Crystal record: WRh2 (Immm)

The starting structure is a calculated one from the Alexandria database (agm002180542).

How was it computed?
Our DFT code relaxed the cell in r2SCAN, with our DFT code's soft PAW datasets, plane waves to 500 eV, Gaussian smearing of 0.1 eV. A copy was also relaxed with the hybrid HSE06 (our DFT code).

Computing times, on virtual CPUs of a shared AMD EPYC server
Method | k-points | One run
r2SCAN (our DFT code) | 14×14×14 | 60 s on 1 CPU
r2SCAN+SOC (our DFT code) | 14×14×14 | 60 s on 2 CPUs
MS-PBEl (VASP) | 14×14×14 | not given
HSE06 (our DFT code) | 11×11×11 | 24 s on 6 CPUs
HISS (our DFT code) | 11×11×11 | 25 s on 6 CPUs
PBEsol+DMFT (w2dynamics) | 16×16×16 | not given
One run is the wall time to compute the 3-atom cell from scratch, at fixed geometry with those k-points, plus any analysis of its bands, orbitals and charges, which differs between methods. DMFT's k-points and times are for primitive cells, which can have fewer atoms, and one run covers its bands and all the iterations of its loop.

The plasma energy is the unscreened one, from the bands' slopes on the Fermi surface, which was sampled on a fine grid of its own, and not on the k-mesh. It is not the plasmon's energy, which is shifted by transitions between bands. Among metals that have been measured, Drude fits to optical data mostly come within 10% of such values for simple and noble metals. They are up to about 40% lower for transition metals and their compounds, and lower still for strongly correlated ones. The mean over directions is a root mean square. Spin-orbit coupling can matter with W: in tests on metals with 5d elements, it lowered the plasma energy by 5% typically and 17% at most. The resistivity is only the part that phonons cause in a perfect, ordered crystal, by the Boltzmann equation with harmonic phonons and no thermal expansion. In tests, half of 74 compounds measured 1.1 to 2 times r2SCAN's value, or 1.2 to 2.1 times PBEsol's, in part from their defects. A quarter measured more, carbides often several times as much, and a few about a third less than was computed. Spin-orbit coupling is left out, and can matter with W: in tests with Ta, W, Re, Ir and Pt, leaving it out put the resistivity 4 to 36% low. The mean over directions is the inverse of the mean conductivity, and is near a polycrystal's value. HSE06 tends to make a metal's bands too wide and its moments too large, so a GGA is often nearer to measurement.

Where are the atoms?
The crystal is orthorhombic (Immm). Its primitive cell in extended XYZ format, in Å:
3
Lattice="-2.7318 0 0 0 3.8012 0 1.3659 -1.9006 -4.142" pbc="T T T"
Rh -1.366 1.901 -1.366
Rh 0 0 -2.776
W 0 0 0

What does the calculation predict?
Formation energy (eV/atom): r2SCAN gives −0.182, HSE06 gives −0.247
Volume per atom (Å³): r2SCAN gives 14.34, HSE06 gives 14.15
Resistivity from phonons at 300 K (mean over directions), in μΩ cm: r2SCAN gives 19.5
Drude plasma energy (mean over directions), in eV: r2SCAN gives 6.45

It has no band gap in r2SCAN, and the states at the Fermi level are mainly Rh d and W d. It has none in HSE06 or HISS either. Dynamical mean-field theory (PBEsol+DMFT in w2dynamics; U = 4.5 eV and J = 0.67 eV on Rh d) describes the paramagnet at 600 K. Such results depend on U and J. The paramagnet is a Fermi liquid. It has a mass enhancement of 1.1 and no large unscreened d moment.

What is known of its stability?
At 0 K, r2SCAN finds no imaginary vibration in a supercell of 375 atoms.